Relaxed structures: In2PAs

In In2PAs, every In atom was replaced by Al or Ga. Each began in the structure of In2PAs, and the atoms and the lattice relaxed within its symmetry.

In2PAs (R3m), relaxed in PBE (VASP):
{"group": "R3m", "cell": {"a": 4.294, "c": 21.053}, "sites": [["As", "3a", 0, 0, 0.0004], ["In", "3a", 0, 0, 0.1274], ["In", "3a", 0, 0, 0.6225], ["P", "3a", 0, 0, 0.4997]]}

In2PAs (R3m), relaxed in PBE+D3(BJ) (GPAW):
{"group": "R3m", "cell": {"a": 4.236, "c": 20.768}, "sites": [["As", "3a", 0, 0, 0.9996], ["In", "3a", 0, 0, 0.3775], ["In", "3a", 0, 0, 0.8726], ["P", "3a", 0, 0, 0.5004]]}

Al2PAs (R3m), relaxed in PBE+D3(BJ) (GPAW):
{"group": "R3m", "cell": {"a": 3.933, "c": 19.277}, "sites": [["Al", "3a", 0, 0, 0.1276], ["Al", "3a", 0, 0, 0.6223], ["As", "3a", 0, 0, 0.0004], ["P", "3a", 0, 0, 0.4996]]}

Al2PAs (R3m), relaxed in r2SCAN (GPAW):
{"group": "R3m", "cell": {"a": 3.947, "c": 19.339}, "sites": [["Al", "3a", 0, 0, 0.1273], ["Al", "3a", 0, 0, 0.6226], ["As", "3a", 0, 0, 0.0003], ["P", "3a", 0, 0, 0.4998]]}

Ga2PAs (R3m), relaxed in PBE (VASP):
{"group": "R3m", "cell": {"a": 3.977, "c": 19.492}, "sites": [["As", "3a", 0, 0, 0.9999], ["Ga", "3a", 0, 0, 0.3777], ["Ga", "3a", 0, 0, 0.8724], ["P", "3a", 0, 0, 0.5]]}

Ga2PAs (R3m), held on the lattice of In2PAs, relaxed in PBE (VASP):
{"group": "R3m", "cell": {"a": 4.294, "c": 21.053}, "sites": [["As", "3a", 0, 0, 0.0007], ["Ga", "3a", 0, 0, 0.3776], ["Ga", "3a", 0, 0, 0.8724], ["P", "3a", 0, 0, 0.4993]]}
